Computed properties of Pb6C5Ge (Cm)

Pb6C5Ge was built from Si6C5Ge (Cm; itself made from SiC by substitution) by replacing Si by Pb.

The geometry is from PBE (GPAW, 550 eV cutoff) under symmetry constraints. Values from the machine-learned potential PET-OMat-S follow a separate relaxation.

Computing times, on virtual CPUs of a shared server
Method | k-points | One run
PBE (GPAW) | 8×4×8 | 4.9 min on 8 CPUs
revTPSS (VASP) | 8×4×8 | not given
PET-OMat-S | n/a | under 1 s on 1 CPU
One run is the wall time to compute the 12-atom cell from scratch, at fixed geometry with those k-points, plus any analysis of its bands, orbitals and charges, which differs between methods.

The density of states is a broadened average over interpolated bands, and can be 20% or more from the value at the Fermi level itself. The formation energy's elemental references include diamond-cubic C.

{"space_group": "Cm (No. 8)", "abc_angstrom": [17.182, 3.843, 7.874], "angles": [90, 103.2, 90], "sites": [["C", "2a", 0.9917, 0, 0.0073], ["C", "2a", 0.341, 0, 0.6574], ["C", "2a", 0.6642, 0, 0.3314], ["C", "2a", 0.9978, 0, 0.4884], ["C", "2a", 0.3347, 0, 0.1779], ["Pb", "2a", 0.2746, 0, 0.8832], ["Pb", "2a", 0.5764, 0, 0.5144], ["Pb", "2a", 0.9222, 0, 0.7037], ["Pb", "2a", 0.9129, 0, 0.2153], ["Pb", "2a", 0.2475, 0, 0.3734], ["Pb", "2a", 0.5723, 0, 0.0624], ["Ge", "2a", 0.6648, 0, 0.8352]]}

At 0 K, PET-OMat-S finds no imaginary vibration in a supercell of 24 atoms. In PBE it is unstable against its elements.

Property | Method and value
Formation energy (eV/atom) | PBE gives 1.279, PET-OMat-S gives 1.304
Volume per atom (Å³) | PBE gives 21.09, PET-OMat-S gives 21.21
Bulk modulus (GPa) | PET-OMat-S gives 69
Density of states within 0.4 eV of E_F (states/eV per atom) | PBE gives 0.14

It has no band gap in PBE.